Computed properties of CeBiSe2Cl2 (P4mm)

CeBiSe2Cl2 was built from PrBiTe2Cl2 (P4mm; itself made from PrTeCl by substitution) by replacing Te by Se, then replacing Pr by Ce.

How was it computed?
The geometry is from PBE+D3(BJ) (VASP, 500 eV cutoff) under symmetry constraints. Single-point runs followed with all-electron LDA (VWN) (FLEUR).

Computing times, on virtual CPUs of a shared server
Method | k-points | One run
PBE+D3(BJ) (VASP) | 8×8×5 | not given
LDA (VWN) (FLEUR) | 8×8×5 | 12 min on 4 CPUs
TPSS (VASP) | 8×8×5 | not given
One run is the wall time to compute the 6-atom cell from scratch, at fixed geometry with those k-points, plus any analysis of its bands, orbitals and charges, which differs between methods.

A machine-learned potential finds that this structure, once disturbed, distorts and gains at least 15 meV per atom. The density of states is a broadened average over interpolated bands, and can be 20% or more from the value at the Fermi level itself. PBE+D3(BJ): Without U the 4f levels lie too near the Fermi level. LDA (VWN): The open 4f shell is treated as ordinary bands, which puts it at or too near the Fermi level, so gaps aren't realistic. Bulk CeBiSe2Cl2 was computed with parallel spins. At its relaxed geometry under PBE+D3(BJ), one antiparallel start ends about 20 meV per magnetic atom higher, and no other order was tried.

Where are the atoms?
data_CeBiSe2Cl2
_symmetry_space_group_name_H-M 'P4mm'
_symmetry_Int_Tables_number 99
_cell_length_a 4.312
_cell_length_b 4.312
_cell_length_c 7.87
_cell_angle_alpha 90
_cell_angle_beta 90
_cell_angle_gamma 90
loop_
_atom_site_label
_atom_site_fract_x
_atom_site_fract_y
_atom_site_fract_z
Cl1 0 0.5 0.0199
Se1 0 0 0.3645
Se2 0.5 0.5 0.6386
Ce1 0.5 0.5 0.2455
Bi1 0 0 0.7116

What does the calculation predict?
Formation energy (eV/atom): PBE+D3(BJ) gives −1.362
Spin moment per atom (μB): PBE+D3(BJ) gives 0.15, LDA (VWN) gives 0.14
Volume per atom (Å³): PBE+D3(BJ) gives 24.39
Density of states at E_F (states/eV per atom): PBE+D3(BJ) gives 1.21, LDA (VWN) gives 1.57

It has no band gap in PBE+D3(BJ), and the states at the Fermi level are mainly Ce f.